Relaxed structures: Ti3ScN

In Ti3ScN at 1.5 GPa, every Ti atom was replaced by Zr, Mo, La or Lu. Each began in the structure of Ti3ScN, and the atoms and the lattice relaxed at 1.5 GPa within its symmetry.

Zr3ScN (Pm-3m), at 1.5 GPa, relaxed in PBEsol (GPAW):
{"group": "Pm-3m", "cell": {"a": 4.494}, "sites": [["N", "1b", 0.5, 0.5, 0.5], ["Sc", "1a", 0, 0, 0], ["Zr", "3c", 0, 0.5, 0.5]]}

Mo3ScN (Pm-3m), at 1.5 GPa, relaxed in PBEsol (GPAW):
{"group": "Pm-3m", "cell": {"a": 4.142}, "sites": [["Mo", "3c", 0, 0.5, 0.5], ["N", "1b", 0.5, 0.5, 0.5], ["Sc", "1a", 0, 0, 0]]}

Lu3ScN (Pm-3m), at 1.5 GPa, relaxed in PBEsol (GPAW):
{"group": "Pm-3m", "cell": {"a": 4.675}, "sites": [["Lu", "3c", 0, 0.5, 0.5], ["N", "1b", 0.5, 0.5, 0.5], ["Sc", "1a", 0, 0, 0]]}
